Relaxed structures: HfNbCN

The amount of Zr in HfNbCN was varied, by putting it in place of one Hf atom in cells of 52, 28 and 16 atoms. In each cell the atoms and the lattice relaxed.

HfNbCN (R3m), relaxed in r2SCAN+D3(BJ)-ATM:
{"group": "R3m", "cell": {"a": 3.18, "c": 15.693}, "sites": [["C", "3a", 0, 0, 0.999], ["Hf", "3a", 0, 0, 0.7478], ["N", "3a", 0, 0, 0.5001], ["Nb", "3a", 0, 0, 0.2531]]}

Zr substituting for Hf in HfNbCN (R3m), 7.69% Zr, relaxed in r2SCAN:
{"group": "R3", "cell": {"a": 11.496, "c": 15.721}, "sites": [["C", "3a", 0, 0, 0.6165], ["C", "9b", 0.0256, 0.5898, 0.2831], ["C", "9b", 0.0516, 0.1809, 0.9505], ["C", "9b", 0.1026, 0.3589, 0.2831], ["C", "9b", 0.1794, 0.128, 0.283], ["Hf", "9b", 0.0255, 0.5896, 0.5342], ["Hf", "9b", 0.0514, 0.1795, 0.2008], ["Hf", "9b", 0.1026, 0.3589, 0.5343], ["Hf", "9b", 0.1794, 0.1282, 0.5343], ["N", "3a", 0, 0, 0.1153], ["N", "9b", 0.0256, 0.5897, 0.782], ["N", "9b", 0.0513, 0.1794, 0.4488], ["N", "9b", 0.1025, 0.359, 0.7821], ["N", "9b", 0.1819, 0.1299, 0.7812], ["Nb", "3a", 0, 0, 0.3622], ["Nb", "9b", 0.0257, 0.5899, 0.0289], ["Nb", "9b", 0.0513, 0.1794, 0.6956], ["Nb", "9b", 0.1028, 0.3595, 0.029], ["Nb", "9b", 0.1794, 0.1282, 0.0288], ["Zr", "3a", 0, 0, 0.8673]]}

Zr substituting for Hf in HfNbCN (R3m), 7.69% Zr, relaxed in PBE:
{"group": "R3", "cell": {"a": 11.525, "c": 15.758}, "sites": [["C", "3a", 0, 0, 0.383], ["C", "9b", 0.0256, 0.436, 0.0499], ["C", "9b", 0.0514, 0.872, 0.7167], ["C", "9b", 0.1025, 0.7436, 0.0501], ["C", "9b", 0.1806, 0.0516, 0.0492], ["Hf", "9b", 0.0256, 0.436, 0.7993], ["Hf", "9b", 0.0512, 0.8718, 0.4658], ["Hf", "9b", 0.1026, 0.7436, 0.7993], ["Hf", "9b", 0.1795, 0.0513, 0.7993], ["N", "3a", 0, 0, 0.8852], ["N", "9b", 0.0257, 0.4358, 0.5516], ["N", "9b", 0.0519, 0.8704, 0.2191], ["N", "9b", 0.1025, 0.7436, 0.5516], ["N", "9b", 0.1794, 0.0513, 0.5516], ["Nb", "3a", 0, 0, 0.6376], ["Nb", "9b", 0.026, 0.436, 0.3042], ["Nb", "9b", 0.0515, 0.8715, 0.971], ["Nb", "9b", 0.1022, 0.7432, 0.3043], ["Nb", "9b", 0.1798, 0.0516, 0.3041], ["Zr", "3a", 0, 0, 0.1326]]}

Zr substituting for Hf in HfNbCN (R3m), 7.69% Zr, relaxed in r2SCAN+D3(BJ)-ATM:
{"group": "R3", "cell": {"a": 11.472, "c": 15.692}, "sites": [["C", "3a", 0, 0, 0.3835], ["C", "9b", 0.0256, 0.436, 0.0502], ["C", "9b", 0.0514, 0.872, 0.717], ["C", "9b", 0.1025, 0.7436, 0.0502], ["C", "9b", 0.1809, 0.0516, 0.0495], ["Hf", "9b", 0.0255, 0.4359, 0.7991], ["Hf", "9b", 0.0512, 0.8718, 0.4658], ["Hf", "9b", 0.1026, 0.7437, 0.7992], ["Hf", "9b", 0.1795, 0.0514, 0.7993], ["N", "3a", 0, 0, 0.8847], ["N", "9b", 0.0256, 0.4358, 0.5513], ["N", "9b", 0.052, 0.8701, 0.2188], ["N", "9b", 0.1025, 0.7437, 0.5513], ["N", "9b", 0.1794, 0.0513, 0.5512], ["Nb", "3a", 0, 0, 0.6378], ["Nb", "9b", 0.0262, 0.4361, 0.3043], ["Nb", "9b", 0.0511, 0.8718, 0.9711], ["Nb", "9b", 0.1024, 0.7434, 0.3045], ["Nb", "9b", 0.1794, 0.0512, 0.3043], ["Zr", "3a", 0, 0, 0.1327]]}

Zr substituting for Hf in HfNbCN (R3m), 14.3% Zr, relaxed in r2SCAN:
{"group": "R3", "cell": {"a": 8.436, "c": 15.74}, "sites": [["C", "3a", 0, 0, 0.7155], ["C", "9b", 0.0475, 0.8095, 0.382], ["C", "9b", 0.1413, 0.4265, 0.7159], ["Hf", "9b", 0.0474, 0.8095, 0.6332], ["Hf", "9b", 0.1429, 0.4286, 0.9664], ["N", "3a", 0, 0, 0.2144], ["N", "9b", 0.0482, 0.807, 0.8802], ["N", "9b", 0.1429, 0.4286, 0.2143], ["Nb", "3a", 0, 0, 0.4612], ["Nb", "9b", 0.0476, 0.8098, 0.1277], ["Nb", "9b", 0.1431, 0.4284, 0.4612], ["Zr", "3a", 0, 0, 0.9663]]}

Zr substituting for Hf in HfNbCN (R3m), 14.3% Zr, relaxed in PBE:
{"group": "R3", "cell": {"a": 8.457, "c": 15.774}, "sites": [["C", "3a", 0, 0, 0.1414], ["C", "9b", 0.048, 0.2398, 0.8077], ["C", "9b", 0.1428, 0.7142, 0.1415], ["Hf", "9b", 0.0477, 0.2382, 0.5576], ["Hf", "9b", 0.1428, 0.7141, 0.8907], ["N", "3a", 0, 0, 0.6432], ["N", "9b", 0.0476, 0.238, 0.3099], ["N", "9b", 0.1406, 0.7148, 0.6439], ["Nb", "3a", 0, 0, 0.3958], ["Nb", "9b", 0.048, 0.2382, 0.0624], ["Nb", "9b", 0.1432, 0.7143, 0.396], ["Zr", "3a", 0, 0, 0.891]]}

Zr substituting for Hf in HfNbCN (R3m), 14.3% Zr, relaxed in r2SCAN+D3(BJ)-ATM:
{"group": "R3", "cell": {"a": 8.419, "c": 15.709}, "sites": [["C", "3a", 0, 0, 0.7155], ["C", "9b", 0.0475, 0.8095, 0.382], ["C", "9b", 0.1413, 0.4265, 0.7159], ["Hf", "9b", 0.0473, 0.8094, 0.6331], ["Hf", "9b", 0.1429, 0.4286, 0.9663], ["N", "3a", 0, 0, 0.2143], ["N", "9b", 0.0482, 0.807, 0.8802], ["N", "9b", 0.1429, 0.4287, 0.2143], ["Nb", "3a", 0, 0, 0.4613], ["Nb", "9b", 0.0475, 0.8098, 0.1277], ["Nb", "9b", 0.1431, 0.4284, 0.4613], ["Zr", "3a", 0, 0, 0.9662]]}

Zr substituting for Hf in HfNbCN (R3m), 25% Zr, relaxed in r2SCAN:
{"group": "R3m", "cell": {"a": 6.389, "c": 15.71}, "sites": [["C", "3a", 0, 0, 0.4987], ["C", "9b", 0.0022, 0.5011, 0.4982], ["Hf", "9b", 0.0002, 0.5001, 0.248], ["N", "3a", 0, 0, 0], ["N", "9b", 0.1686, 0.3371, 0.3341], ["Nb", "3a", 0, 0, 0.753], ["Nb", "9b", 0.0002, 0.5001, 0.7531], ["Zr", "3a", 0, 0, 0.2481]]}

Zr substituting for Hf in HfNbCN (R3m), 25% Zr, relaxed in PBE:
{"group": "R3m", "cell": {"a": 6.404, "c": 15.741}, "sites": [["C", "3a", 0, 0, 0.5015], ["C", "9b", 0.1675, 0.3351, 0.8353], ["Hf", "9b", 0.1667, 0.3335, 0.0853], ["N", "3a", 0, 0, 0.9996], ["N", "9b", 0.0032, 0.5016, 0.9989], ["Nb", "3a", 0, 0, 0.2472], ["Nb", "9b", 0.1667, 0.3334, 0.5805], ["Zr", "3a", 0, 0, 0.7519]]}

Zr substituting for Hf in HfNbCN (R3m), 25% Zr, relaxed in r2SCAN+D3(BJ)-ATM:
{"group": "R3m", "cell": {"a": 6.376, "c": 15.68}, "sites": [["C", "3a", 0, 0, 0.5013], ["C", "9b", 0.1677, 0.3355, 0.8351], ["Hf", "9b", 0.1667, 0.3335, 0.0853], ["N", "3a", 0, 0, 0.9999], ["N", "9b", 0.0038, 0.5019, 0.9992], ["Nb", "3a", 0, 0, 0.2471], ["Nb", "9b", 0.1667, 0.3334, 0.5803], ["Zr", "3a", 0, 0, 0.7519]]}
